Cubic SrPdCd4 from first principles

This crystal was modelled from SrPdAu4 (F-43m) by replacing Au by Cd.

How was it computed?
The geometry is from r2SCAN (our DFT code, 500 eV cutoff) under symmetry constraints. Values from PBEsol (our DFT code), the machine-learned potential SevenNet-0 and LAK (VASP) follow a separate relaxation.

Computing times, on virtual CPUs of a shared AMD EPYC server
Method | k-points | One run
r2SCAN (our DFT code) | 8×8×8 | 57 s on 1 CPU
r2SCAN (VASP) | 8×8×8 | not given
PBEsol (our DFT code) | 8×8×8 | 38 s on 1 CPU
MS0 (VASP) | 8×8×8 | not given
LAK (VASP) | 8×8×8 | not given
HSE06 (VASP) | 8×8×8 | not given
HISS+SOC (our DFT code) | 8×8×8 | 4.1 min on 16 CPUs
SevenNet-0 | n/a | under 1 s on 1 CPU
One run is the wall time to compute the 6-atom cell from scratch, at fixed geometry with those k-points, plus any analysis of its bands, orbitals and charges, which differs between methods. HSE06 (VASP) takes its exact exchange from every second k-point along each axis.

A machine-learned potential finds that this structure, once disturbed, distorts and gains at least 20 meV per atom. The density of states is a broadened average over interpolated bands, and can be 20% or more from the value at the Fermi level itself.

What does the calculation predict?
Formation energy (eV/atom): r2SCAN gives −0.230, PBEsol gives −0.216, SevenNet-0 gives −0.215, LAK gives −0.201
Volume per atom (Å³): r2SCAN gives 22.34, PBEsol gives 21.55, SevenNet-0 gives 23.87, LAK gives 24.55
Density of states at E_F (states/eV per atom): r2SCAN gives 0.09, PBEsol gives 0.10, LAK gives 0.13
Highest phonon at Γ (cm⁻¹): PBEsol gives 225, SevenNet-0 gives 192

It has no band gap in r2SCAN. It has none in HSE06 or HISS+SOC either.

What is known of its stability?
At 0 K, PBEsol finds it unstable against strain.

Where are the atoms?
The crystal is cubic (F-43m). Its primitive cell in fractional coordinates:
a, b, c = 5.744, 5.744, 5.744 Å; α, β, γ = 60°, 60°, 60°
Sr 0 0 0
Pd 0.75 0.75 0.75
Cd 0.3764 0.8707 0.3764
Cd 0.3764 0.3764 0.8707
Cd 0.3764 0.3764 0.3764
Cd 0.8707 0.3764 0.3764